Relaxed structures: La3GaSi

Films of La3GaSi were cut with (010) or (100) faces. Each has the bulk's composition, and bare surfaces. Indices refer to the conventional cell of the ordered crystal (P21/m). The in-plane lattice was held at the bulk's, and all atoms relaxed.

La3GaSi (P21/m), relaxed in PBEsol:
{"group": "P2_1/m", "cell": {"a": 6.864, "b": 4.869, "c": 7.801, "beta": 90.36}, "sites": [["Ga", "2e", 0.4373, 0.75, 0.7527], ["La", "2e", 0.2349, 0.75, 0.1991], ["La", "2e", 0.2445, 0.25, 0.5367], ["La", "2e", 0.2512, 0.25, 0.9491], ["Si", "2e", 0.0651, 0.75, 0.7583]]}

The (100) surface of La3GaSi (P21/m), 13.7 Å film, relaxed in PBEsol:
20
Lattice="7.8023 0 0 0 4.8684 0 0 0 25.8698" pbc="T T F"
Ga 2.087 1.217 6.537
La 0.464 3.651 7.517
La 3.712 3.651 7.739
La 6.477 1.217 8.227
Si 1.891 1.217 9.032
Si 5.899 3.651 9.954
La 1.555 3.651 10.935
La 4.162 1.217 11.183
La 7.45 1.217 11.331
Ga 5.827 3.651 12.489
Ga 1.972 1.217 13.38
La 0.349 3.651 14.539
La 3.637 3.651 14.687
La 6.244 1.217 14.935
Si 1.9 1.217 15.916
Si 5.908 3.651 16.838
La 1.322 3.651 17.643
La 4.087 1.217 18.131
La 7.335 1.217 18.353
Ga 5.712 3.651 19.333
